Crystal record: TaNb2Mo3 (P4/mmm)

This crystal was built from TaW2Mo3 (P4/mmm) by replacing W by Nb.

Structure relaxed by r2SCAN in our DFT code. Relaxed separately: the hybrid HSE06 (our DFT code).

Computing times, on virtual CPUs of a shared AMD EPYC server
Method | k-points | One run
r2SCAN (our DFT code) | 12×12×4 | 46 s on 1 CPU
TPSS (VASP) | 12×12×4 | not given
MS-B86bl (VASP) | 12×12×4 | not given
HSE06 (our DFT code) | 10×10×3 | 45 s on 4 CPUs
One run is the wall time to compute the 6-atom cell from scratch, at fixed geometry with those k-points, plus any analysis of its bands, orbitals and charges, which differs between methods.

The plasma energy is the unscreened one, from the bands' slopes on the Fermi surface, which was sampled on a fine grid of its own, and not on the k-mesh. It is not the plasmon's energy, which is shifted by transitions between bands. Among metals that have been measured, Drude fits to optical data mostly come within 10% of such values for simple and noble metals. They are up to about 40% lower for transition metals and their compounds, and lower still for strongly correlated ones. The mean over directions is a root mean square. Spin-orbit coupling can matter with Ta: in tests on metals with 5d elements, it lowered the plasma energy by 5% typically and 17% at most. The resistivity is only the part that phonons cause in a perfect, ordered crystal, by the Boltzmann equation with harmonic phonons and no thermal expansion. In tests, half of 74 compounds measured 1.1 to 2 times r2SCAN's value, or 1.2 to 2.1 times PBEsol's, in part from their defects. A quarter measured more, carbides often several times as much, and a few about a third less than was computed. Spin-orbit coupling is left out, and can matter with Ta: in tests with Ta, W, Re, Ir and Pt, leaving it out put the resistivity 4 to 36% low. The mean over directions is the inverse of the mean conductivity, and is near a polycrystal's value. HSE06 tends to make a metal's bands too wide and its moments too large, so a GGA is often nearer to measurement.

The crystal is tetragonal (P4/mmm). Its primitive cell in fractional coordinates:
a, b, c = 3.217, 3.217, 9.653 Å; α, β, γ = 90°, 90°, 90°
Mo 0.5 0.5 0.5
Mo 0.5 0.5 0.1669
Mo 0.5 0.5 0.8331
Ta 0 0 0
Nb 0 0 0.3331
Nb 0 0 0.6669

Formation energy (eV/atom): r2SCAN gives −0.157, HSE06 gives −0.159
Volume per atom (Å³): r2SCAN gives 16.65, HSE06 gives 16.46
Resistivity from phonons at 300 K (mean over directions), in μΩ cm: r2SCAN gives 4.92
Drude plasma energy (mean over directions), in eV: r2SCAN gives 7.81

It has no band gap in r2SCAN. It has none in HSE06 either.

At 0 K, r2SCAN finds no imaginary vibration in a supercell of 192 atoms.